Orthorhombic Y4AsTe3 from first principles

Y4AsTe3 was modelled from La4AsTe3 (Cmmm) by replacing La by Y.

How was it computed?
We optimised the atoms and lattice with plane-wave PBEsol in VASP, keeping the symmetry. For comparison we relaxed it with the machine-learned potential PET-OMAD-S.

Computing times, on virtual CPUs of a shared Intel Xeon server
Method | k-points | One run
PBEsol (VASP) | 5×5×9 | 2.8 min on 1 CPU
r2SCAN (VASP) | 5×5×9 | 3.5 min on 2 CPUs
HSE03 (VASP) | 4×4×8 | 7.9 min on 16 CPUs
HSE06 (VASP) | 4×4×8 | 10 min on 16 CPUs
PET-OMAD-S | n/a | under 1 s on 1 CPU
One run is the wall time to compute the 8-atom cell from scratch, at fixed geometry with those k-points, plus any analysis of its bands, orbitals and charges, which differs between methods. HSE03 (VASP) takes its exact exchange from every second k-point along each axis. HSE06 (VASP) takes its exact exchange from every second k-point along each axis.

The thermal expansion is from quasi-harmonic theory to first order, for the perfect crystal. Against 74 measured crystals, r2SCAN's mean coefficient was typically 10% off, and one time in ten 30% or more. PBEsol's was no worse, at 9% and 21%. The phonons were computed in supercells, with k-meshes of their own and a smearing of 0.3 eV. The learned potential's expansion is only a rough guide: typically 10% off PBEsol's, and at times a third or more. A metal's electrons add a small part, which the learned potential leaves out. The heat capacity is that of harmonic phonons and any free electrons at the static lattice, with the work of expansion. Against 65 measured crystals, the heat capacity in r2SCAN or PBEsol was typically 1.5% off, and one time in ten 5% or more.

Where are the atoms?
The crystal is orthorhombic (Cmmm). Its primitive cell in POSCAR format:
Y4AsTe3
1.0
4.2925 -6.0146 0
4.2925 6.0146 0
0 0 4.2047
As Te Y
1 3 4
Direct
0.5 0.5 0.5
0 0 0.5
0 0.5 0
0.5 0 0
0.2772 0.2772 0
0.7228 0.7228 0
0.7336 0.2664 0.5
0.2664 0.7336 0.5

What does the calculation predict?
Method | Formation energy (eV/atom) | Volume per atom (Å³) | Mean linear thermal expansion coefficient at 300 K (10⁻⁶/K) | Heat capacity at constant pressure at 300 K (J/(K·mol of atoms))
PBEsol | −1.472 | 27.14 | 11.7 | 24.8
PET-OMAD-S | −1.486 | 26.99 | 7.3 | 24.2

It has no band gap in PBEsol, and the states at the Fermi level are mainly Y d. It has none in HSE03 or HSE06 either.

What is known of its stability?
At 0 K, PBEsol finds no imaginary vibration at the zone centre.